Relaxed structures: PdPt3

In PdPt3, every Pt atom was replaced by Ni or Rh. Each began in the structure of PdPt3, and the atoms and the lattice relaxed within its symmetry.

Ni3Pd (Pm-3m), held on the lattice of PdPt3, spin-polarized, relaxed in PBEsol (VASP):
{"group": "Pm-3m", "cell": {"a": 3.903}, "sites": [["Ni", "3d", 0, 0, 0.5], ["Pd", "1b", 0.5, 0.5, 0.5]]}
